Relaxed structures: GeSi7

A uniaxial stress strained GeSi7 along [0001]. Positive strain is tensile. Indices refer to the conventional cell of the ordered crystal (R3m). On the cubic axes of the simpler crystal in which Si and Ge aren't told apart, [0001] is of the type <111>. The atoms and the rest of the lattice relaxed, so that the only stress is the imposed one.

GeSi7 (R3m), -3% uniaxial strain along [0001], relaxed in PBEsol (VASP):
{"group": "R3m", "cell": {"a": 3.885, "c": 36.672}, "sites": [["Ge", "3a", 0, 0, 0.8755], ["Si", "3a", 0, 0, 0.0617], ["Si", "3a", 0, 0, 0.1249], ["Si", "3a", 0, 0, 0.3123], ["Si", "3a", 0, 0, 0.3755], ["Si", "3a", 0, 0, 0.563], ["Si", "3a", 0, 0, 0.626], ["Si", "3a", 0, 0, 0.8111]]}

GeSi7 (R3m), -1.5% uniaxial strain along [0001], relaxed in PBEsol (VASP):
{"group": "R3m", "cell": {"a": 3.874, "c": 37.239}, "sites": [["Ge", "3a", 0, 0, 0.1248], ["Si", "3a", 0, 0, 0.1887], ["Si", "3a", 0, 0, 0.3742], ["Si", "3a", 0, 0, 0.4367], ["Si", "3a", 0, 0, 0.6248], ["Si", "3a", 0, 0, 0.6875], ["Si", "3a", 0, 0, 0.8753], ["Si", "3a", 0, 0, 0.938]]}

GeSi7 (R3m), +1.5% uniaxial strain along [0001], relaxed in PBEsol (VASP):
{"group": "R3m", "cell": {"a": 3.853, "c": 38.373}, "sites": [["Ge", "3a", 0, 0, 0.1251], ["Si", "3a", 0, 0, 0.1883], ["Si", "3a", 0, 0, 0.3746], ["Si", "3a", 0, 0, 0.4364], ["Si", "3a", 0, 0, 0.6252], ["Si", "3a", 0, 0, 0.6871], ["Si", "3a", 0, 0, 0.8757], ["Si", "3a", 0, 0, 0.9376]]}

GeSi7 (R3m), +3% uniaxial strain along [0001], relaxed in PBEsol (VASP):
{"group": "R3m", "cell": {"a": 3.843, "c": 38.94}, "sites": [["Ge", "3a", 0, 0, 0.8747], ["Si", "3a", 0, 0, 0.0625], ["Si", "3a", 0, 0, 0.1241], ["Si", "3a", 0, 0, 0.3131], ["Si", "3a", 0, 0, 0.3747], ["Si", "3a", 0, 0, 0.5638], ["Si", "3a", 0, 0, 0.6252], ["Si", "3a", 0, 0, 0.8119]]}

GeSi7 (R3m), +3% uniaxial strain along [0001], other dimensions held, relaxed in PBEsol (VASP):
{"group": "R3m", "cell": {"a": 3.863, "c": 38.94}, "sites": [["Ge", "3a", 0, 0, 0.8748], ["Si", "3a", 0, 0, 0.0625], ["Si", "3a", 0, 0, 0.1242], ["Si", "3a", 0, 0, 0.313], ["Si", "3a", 0, 0, 0.3747], ["Si", "3a", 0, 0, 0.5638], ["Si", "3a", 0, 0, 0.6253], ["Si", "3a", 0, 0, 0.8118]]}
